Relaxed structures: YFe2O6

In YFe2O6, every O atom was replaced by C, N or S. Each began in the structure of YFe2O6, and the atoms and the lattice relaxed within its symmetry.

YFe2O6 (P-31m), spin-polarized, relaxed in PBEsol (VASP):
{"group": "P-31m", "cell": {"a": 4.846, "c": 4.829}, "sites": [["Fe", "2d", "1/3", "2/3", 0.5], ["O", "6k", 0, 0.3672, 0.2896], ["Y", "1a", 0, 0, 0]]}

YFe2O6 (P-31m), spin-polarized, relaxed in SCAN+rVV10 (VASP):
{"group": "P-31m", "cell": {"a": 4.837, "c": 4.842}, "sites": [["Fe", "2d", "1/3", "2/3", 0.5], ["O", "6k", 0, 0.3694, 0.2888], ["Y", "1a", 0, 0, 0]]}

YFe2C6 (P-31m), unstable to distortion according to a learned potential, relaxed in SCAN+rVV10 (VASP) (doubtful: the cell's symmetry or starting geometry may have kept it from a lower structure):
{"group": "P-31m", "cell": {"a": 5.979, "c": 3.567}, "sites": [["C", "6k", 0, 0.4161, 0.3645], ["Fe", "2d", "1/3", "2/3", 0.5], ["Y", "1a", 0, 0, 0]]}

YFe2N6 (P6/mmm), unstable to distortion according to a learned potential, relaxed in SCAN+rVV10 (VASP):
{"group": "P6/mmm", "cell": {"a": 5.184, "c": 3.681}, "sites": [["Fe", "2d", "1/3", "2/3", 0.5], ["N", "6i", 0, 0.5, 0.1741], ["Y", "1a", 0, 0, 0]]}

YFe2C6 (P6/mmm), held on the lattice of YFe2O6, spin-polarized, relaxed in PBEsol (VASP):
{"group": "P6/mmm", "cell": {"a": 4.846, "c": 4.829}, "sites": [["C", "6i", 0, 0.5, 0.1479], ["Fe", "2d", "1/3", "2/3", 0.5], ["Y", "1a", 0, 0, 0]]}

YFe2C6 (P6/mmm), held on the lattice of YFe2O6, spin-polarized, relaxed in SCAN+rVV10 (VASP) (doubtful):
{"group": "P6/mmm", "cell": {"a": 4.837, "c": 4.842}, "sites": [["C", "6i", 0, 0.5, 0.1452], ["Fe", "2d", "1/3", "2/3", 0.5], ["Y", "1a", 0, 0, 0]]}
